Hexagonal GdV6Pb2Sn4 from first principles

The starting structure is that of YV6Sn6 (P6/mmm), with Y replaced by Gd, and the Sn on one of its sites replaced by Pb.

VASP relaxed the atoms and the lattice in PBE+U, with PBE PAW potentials (V_pv, Sn_d, Gd, Pb_d), a 520 eV cutoff, Gaussian smearing of 0.1 eV, U = 6 eV on Gd f and 6×6×3 k-points along the computed cell's own vectors. The spins are collinear and spin–orbit coupling is left out, so no moment has an orbital part. An atom's moment is the part within a sphere round it, so the atoms' moments needn't add up to the cell's. In a test, a search of spin orders like the one below ended with antiparallel spins for three in four known antiferromagnets, and with parallel ones for seven in eight ferromagnets.

Computing times, on virtual CPUs of a shared Intel Xeon server
Method | k-points | Work | Runs | Total CPU time
PBE+U (VASP) | 6×6×3 | 1 cell of 13 atoms, relaxed | 5 | 17 h
A total includes any relaxation, mostly from another method's geometry, and further runs for band edges, spin states, other properties or references, whose cells and meshes can differ.

The PBE+U formation energy is against the pure elements, each relaxed by the same method, and has no fitted corrections. In a test on known compounds, such values lay typically 0.05 eV per atom from measured enthalpies, and over 0.18 in one case of ten. It doesn't show whether the crystal is stable against other compounds.

Net spin moment of the 13-atom cell: PBE+U gives 6.94 μB
Formation energy: PBE+U gives −0.073 eV/atom
Volume: PBE+U gives 19.26 Å³ per atom

In PBE+U the state given has parallel spins, and no gap or one of under 0.1 eV. Its spins started with sizes of 2.5 μB on V and 7 μB on Gd. The crystal was first relaxed from a start with the spin of Gd opposed to those of the 3d metals, and two other patterns of signs were then tried at that geometry. The first state is the one given. The nearest other had antiparallel spins that cancel, and lay 2 meV per atom of Gd above it. So small a difference leaves the true order open. The relaxation kept the symmetry of the atoms and their starting spins. Any distortions of under 0.02 Å were then averaged out.

The crystal is hexagonal, P6/mmm (No. 191), with a = 5.562 Å, c = 9.342 Å. These and the sites are of the conventional cell, and the computed one has 13 atoms.

Element | Site | Position | Spin moment in PBE+U (μB)
V | 6i | 0, 1/2, 0.2529 | −0.05
Sn | 2e | 0, 0, 0.3308 | 0.00
Sn | 2d | 1/3, 2/3, 1/2 | 0.00
Gd | 1a | 0, 0, 0 | 6.93
Pb | 2c | 1/3, 2/3, 0 | 0.00